Relaxed structures: ZrGeSi2O8

In ZrGeSi2O8 at 8 GPa, every Si atom was replaced by Ti or Hf. Each began in the structure of ZrGeSi2O8, and the atoms and the lattice relaxed at 8 GPa within its symmetry.

ZrGeTi2O8 (P3), at 8 GPa, relaxed in r2SCAN (VASP):
{"group": "P3", "cell": {"a": 4.97, "c": 9.927}, "sites": [["Ge", "1a", 0, 0, 0.9335], ["O", "1a", 0, 0, 0.762], ["O", "1c", "2/3", "1/3", 0.2344], ["O", "3d", 0.0055, 0.33, 0.994], ["O", "3d", 0.0268, 0.6878, 0.5073], ["Ti", "1a", 0, 0, 0.5822], ["Ti", "1c", "2/3", "1/3", 0.0552], ["Zr", "1c", "2/3", "1/3", 0.4287]]}

ZrGeTi2O8 (P3), at 8 GPa, relaxed in PBE (VASP):
{"group": "P3", "cell": {"a": 5.016, "c": 9.922}, "sites": [["Ge", "1a", 0, 0, 0.9342], ["O", "1a", 0, 0, 0.7612], ["O", "1c", "2/3", "1/3", 0.2348], ["O", "3d", 0.0048, 0.3298, 0.9947], ["O", "3d", 0.0256, 0.6875, 0.5069], ["Ti", "1a", 0, 0, 0.5809], ["Ti", "1c", "2/3", "1/3", 0.0549], ["Zr", "1c", "2/3", "1/3", 0.4295]]}

ZrGeHf2O8 (P3), at 8 GPa, relaxed in r2SCAN (VASP):
{"group": "P3", "cell": {"a": 5.064, "c": 10.406}, "sites": [["Ge", "1a", 0, 0, 0.9327], ["Hf", "1a", 0, 0, 0.5855], ["Hf", "1c", "2/3", "1/3", 0.0561], ["O", "1a", 0, 0, 0.769], ["O", "1c", "2/3", "1/3", 0.2387], ["O", "3d", 0.0178, 0.67, 0.5054], ["O", "3d", 0.0212, 0.329, 0.9923], ["Zr", "1c", "2/3", "1/3", 0.4247]]}

ZrGeHf2O8 (P3), at 8 GPa, relaxed in PBE (VASP):
{"group": "P3", "cell": {"a": 5.113, "c": 10.409}, "sites": [["Ge", "1a", 0, 0, 0.9333], ["Hf", "1a", 0, 0, 0.5842], ["Hf", "1c", "2/3", "1/3", 0.0558], ["O", "1a", 0, 0, 0.7684], ["O", "1c", "2/3", "1/3", 0.2393], ["O", "3d", 0.0169, 0.6695, 0.5049], ["O", "3d", 0.0208, 0.3289, 0.9929], ["Zr", "1c", "2/3", "1/3", 0.4255]]}
